Relaxed structures: VSnS3Se

In VSnS3Se, every V atom was replaced by Ti, Nb or Mo. Each began in the structure of VSnS3Se, and the atoms and the lattice relaxed within its symmetry.

VSnS3Se (P3m1), spin-polarized, unstable to distortion according to a learned potential, relaxed in PBE+D3(BJ) (GPAW):
{"group": "P3m1", "cell": {"a": 3.503, "c": 11.601}, "sites": [["S", "1a", 0, 0, 0.9868], ["S", "1b", "1/3", "2/3", 0.2512], ["S", "1c", "2/3", "1/3", 0.7482], ["Se", "1a", 0, 0, 0.5053], ["Sn", "1c", "2/3", "1/3", 0.1189], ["V", "1b", "1/3", "2/3", 0.6397]]}

NbSnS3Se (P3m1), relaxed in PBE+D3(BJ) (GPAW):
{"group": "P3m1", "cell": {"a": 3.528, "c": 11.806}, "sites": [["Nb", "1b", "1/3", "2/3", 0.6354], ["S", "1a", 0, 0, 0.9917], ["S", "1b", "1/3", "2/3", 0.2499], ["S", "1c", "2/3", "1/3", 0.7572], ["Se", "1a", 0, 0, 0.4953], ["Sn", "1c", "2/3", "1/3", 0.1206]]}

MoSnS3Se (P3m1), unstable to distortion according to a learned potential, relaxed in PBE+D3(BJ) (GPAW):
{"group": "P3m1", "cell": {"a": 3.477, "c": 11.706}, "sites": [["Mo", "1b", "1/3", "2/3", 0.637], ["S", "1a", 0, 0, 0.9882], ["S", "1b", "1/3", "2/3", 0.2518], ["S", "1c", "2/3", "1/3", 0.7556], ["Se", "1a", 0, 0, 0.4977], ["Sn", "1c", "2/3", "1/3", 0.1198]]}

MoSnS3Se (P3m1), held on the lattice of VSnS3Se, relaxed in PBE+D3(BJ) (GPAW):
{"group": "P3m1", "cell": {"a": 3.503, "c": 11.602}, "sites": [["Mo", "1b", "1/3", "2/3", 0.6372], ["S", "1a", 0, 0, 0.9877], ["S", "1b", "1/3", "2/3", 0.252], ["S", "1c", "2/3", "1/3", 0.7556], ["Se", "1a", 0, 0, 0.4977], ["Sn", "1c", "2/3", "1/3", 0.1197]]}
